Trigonal MgSnCTe from first principles

This crystal was derived from CdSnCTe (R3m; itself made from GaAs by substitution) by replacing Cd by Mg.

PBEsol: plane-wave DFT (GPAW), gave the structure
MACE-MPA-0: machine-learned potential, relaxed for itself

Computing times, on virtual CPUs of a shared server
Method | k-points | One run
PBEsol (GPAW) | 10×10×10 | 2.9 min on 4 CPUs
MACE-MPA-0 | n/a | under 1 s on 1 CPU
One run is the wall time to compute the 4-atom cell from scratch, at fixed geometry with those k-points, plus any analysis of its bands, orbitals and charges, which differs between methods.

The density of states is a broadened average over interpolated bands, and can be 20% or more from the value at the Fermi level itself. The orbitals' densities at the program's own Fermi level add up to more than the PBEsol density of states. Two such values in three are over 10% too low, and some by half. The formation energy's elemental references include diamond-cubic C. The Fermi velocity is from interpolated bands, which at times puts it 10 to 20% too low.

data_MgSnCTe
_symmetry_space_group_name_H-M 'R3m'
_symmetry_Int_Tables_number 160
_cell_length_a 3.949
_cell_length_b 3.949
_cell_length_c 21.346
_cell_angle_alpha 90
_cell_angle_beta 90
_cell_angle_gamma 120
loop_
_atom_site_label
_atom_site_fract_x
_atom_site_fract_y
_atom_site_fract_z
C1 0 0 0.6275
Mg1 0 0 0.9736
Sn1 0 0 0.5321
Te1 0 0 0.1168

At 0 K, MACE-MPA-0 finds no imaginary vibration in a supercell of 16 atoms. In PBEsol it is unstable against its elements.

Property | PBEsol | MACE-MPA-0
Formation energy (eV/atom) | 0.547 | 0.378
Volume per atom (Å³) | 24.02 | 25.41
Bulk modulus (GPa) | n/a | 35
Density of states at E_F (states/eV per atom) | 0.17 | n/a
Mean Fermi velocity (10⁵ m/s) | 2.9 | n/a

It has no band gap in PBEsol, and the states at the Fermi level are mainly C p and Te p.